Relaxed structures: Na6SiTe

Films of Na6SiTe with (11-20) faces were cut to different thicknesses. Each has the bulk's composition, and bare surfaces. Indices refer to the conventional cell of the ordered crystal (P-6m2). The in-plane lattice was held at the bulk's, and all atoms relaxed.

Na6SiTe (P-6m2), relaxed in PBE (VASP):
{"group": "P-6m2", "cell": {"a": 5.302, "c": 9.557}, "sites": [["Na", "1e", "2/3", "1/3", 0], ["Na", "1f", "2/3", "1/3", 0.5], ["Na", "2g", 0, 0, 0.3017], ["Na", "2h", "1/3", "2/3", 0.1504], ["Si", "1a", 0, 0, 0], ["Te", "1d", "1/3", "2/3", 0.5]]}

The (11-20) surface of Na6SiTe (P-6m2), 5.3 Å film, relaxed in PBE (VASP):
16
Lattice="9.5567 0 0 0 9.1825 0 0 0 15.656" pbc="T T F"
Na 0 3.9 6.068
Na 4.778 5.119 6.121
Na 1.555 7.75 6.589
Na 8.002 7.75 6.589
Na 2.89 1.504 6.652
Na 6.667 1.504 6.652
Te 4.778 8.013 7.009
Si 0 1.188 7.354
Si 0 5.78 8.302
Te 4.778 3.422 8.647
Na 2.89 6.095 9.004
Na 6.667 6.095 9.004
Na 1.555 3.159 9.068
Na 8.002 3.159 9.068
Na 4.778 0.528 9.535
Na 0 8.492 9.588

The (11-20) surface of Na6SiTe (P-6m2), 8.0 Å film, relaxed in PBE (VASP):
24
Lattice="9.5567 0 0 0 9.1825 0 0 0 18.3121" pbc="T T F"
Na 2.812 1.484 5.95
Na 6.745 1.484 5.95
Na 4.778 4.863 6.32
Na 0 4.237 6.609
Te 4.778 7.919 6.583
Si 0 1.295 6.711
Na 1.597 7.764 6.675
Na 7.96 7.764 6.675
Na 4.778 0.362 9.156
Na 1.594 2.771 9.156
Na 7.962 2.771 9.156
Te 4.778 3.445 9.156
Si 0 5.989 9.156
Na 3.012 6.126 9.156
Na 6.545 6.126 9.156
Na 0 8.975 9.156
Si 0 1.295 11.601
Na 1.597 7.764 11.637
Na 7.96 7.764 11.637
Na 0 4.237 11.703
Te 4.778 7.919 11.729
Na 4.778 4.863 11.992
Na 2.812 1.484 12.362
Na 6.745 1.484 12.362

The (11-20) surface of Na6SiTe (P-6m2), 10.6 Å film, relaxed in PBE (VASP):
32
Lattice="9.5567 0 0 0 9.1825 0 0 0 20.9681" pbc="T T F"
Na 2.497 1.117 5.242
Na 7.06 1.117 5.242
Na 0 4.142 5.924
Te 4.778 8.087 6.014
Si 0 1.192 6.732
Na 4.778 5.104 6.693
Na 1.601 7.652 6.762
Na 7.956 7.652 6.762
Na 1.624 3.099 8.454
Na 7.933 3.099 8.454
Na 4.778 0.457 8.583
Si 0 5.807 8.595
Te 4.778 3.53 9.498
Na 0 9.02 9.52
Na 2.785 6.192 9.593
Na 6.772 6.192 9.593
Na 2.785 1.601 11.375
Na 6.772 1.601 11.375
Na 0 4.429 11.448
Te 4.778 8.121 11.47
Si 0 1.216 12.373
Na 4.778 5.049 12.385
Na 1.624 7.69 12.514
Na 7.933 7.69 12.514
Na 1.601 3.061 14.206
Na 7.956 3.061 14.206
Si 0 5.783 14.236
Na 4.778 0.512 14.275
Te 4.778 3.496 14.954
Na 0 8.733 15.044
Na 2.497 5.708 15.726
Na 7.06 5.708 15.726

The (11-20) surface of Na6SiTe (P-6m2), 13.3 Å film, relaxed in PBE (VASP):
40
Lattice="9.5567 0 0 0 9.1825 0 0 0 23.6241" pbc="T T F"
Na 2.644 1.468 5.548
Na 6.913 1.468 5.548
Na 4.778 4.554 6.309
Na 0 4.292 6.427
Te 4.778 7.598 6.617
Na 1.577 7.795 6.723
Na 7.98 7.795 6.723
Si 0 1.327 6.758
Na 4.778 0.254 8.97
Na 1.528 2.925 9.011
Na 8.029 2.925 9.011
Si 0 6.029 9.005
Na 2.986 6.085 9.018
Na 6.571 6.085 9.018
Te 4.778 3.307 9.285
Na 0 9.077 9.328
Si 0 1.517 11.812
Na 2.97 1.712 11.812
Na 6.586 1.712 11.812
Na 0 4.548 11.812
Na 4.778 4.924 11.812
Na 1.554 7.643 11.812
Na 8.002 7.643 11.812
Te 4.778 7.979 11.812
Te 4.778 3.307 14.339
Na 0 9.077 14.296
Na 1.528 2.925 14.613
Na 8.029 2.925 14.613
Si 0 6.029 14.619
Na 2.986 6.085 14.606
Na 6.571 6.085 14.606
Na 4.778 0.254 14.654
Si 0 1.327 16.866
Na 1.577 7.795 16.901
Na 7.98 7.795 16.901
Te 4.778 7.598 17.007
Na 0 4.292 17.197
Na 4.778 4.554 17.315
Na 2.644 1.468 18.076
Na 6.913 1.468 18.076
